Relaxed structures: TaMoS2Se2

The amount of Cl in strained TaMoS2Se2 was varied, by putting it in place of one S atom (next to 3 Mo) in cells of 24 and 12 atoms. In each cell the atoms and the lattice normal to the strained plane relaxed.

Cl substituting for S (next to 3 Mo) in TaMoS2Se2 (P3m1), under -1.5% of biaxial strain in the (0001) plane, 12.5% Cl, relaxed in PBE+D3(BJ) (GPAW):
{"group": "P3m1", "cell": {"a": 6.482, "c": 12.245}, "sites": [["Cl", "1a", 0, 0, 0.1112], ["Mo", "1b", "1/3", "2/3", 0.2424], ["Mo", "3d", 0.3371, 0.1685, 0.2408], ["S", "1b", "1/3", "2/3", 0.8884], ["S", "3d", 0.0008, 0.5004, 0.1171], ["S", "3d", 0.3346, 0.1673, 0.8871], ["Se", "1a", 0, 0, 0.3786], ["Se", "1b", "1/3", "2/3", 0.6144], ["Se", "3d", 0.3332, 0.1666, 0.6161], ["Se", "3d", 0.5014, 0.0028, 0.3815], ["Ta", "1a", 0, 0, 0.7597], ["Ta", "3d", 0.0024, 0.5012, 0.7591]]}

Cl substituting for S (next to 3 Mo) in TaMoS2Se2 (P3m1), under -1.5% of biaxial strain in the (0001) plane, 25% Cl, relaxed in PBE+D3(BJ) (GPAW) (doubtful):
12
Lattice="3.2408 0 0 -1.6204 2.8066 0 0 0 24.878" pbc="T T T"
Cl 0 0 1.373
Mo 1.62 0.936 3.096
Se 0 0 4.764
Se 1.62 0.936 7.715
Ta 0 0 9.482
S 1.62 0.936 11.046
S 0 0 13.894
Mo 1.62 0.936 15.412
Se 0 0 17.112
Se 1.62 0.936 20.092
Ta 0 0 21.857
S 1.62 0.936 23.425
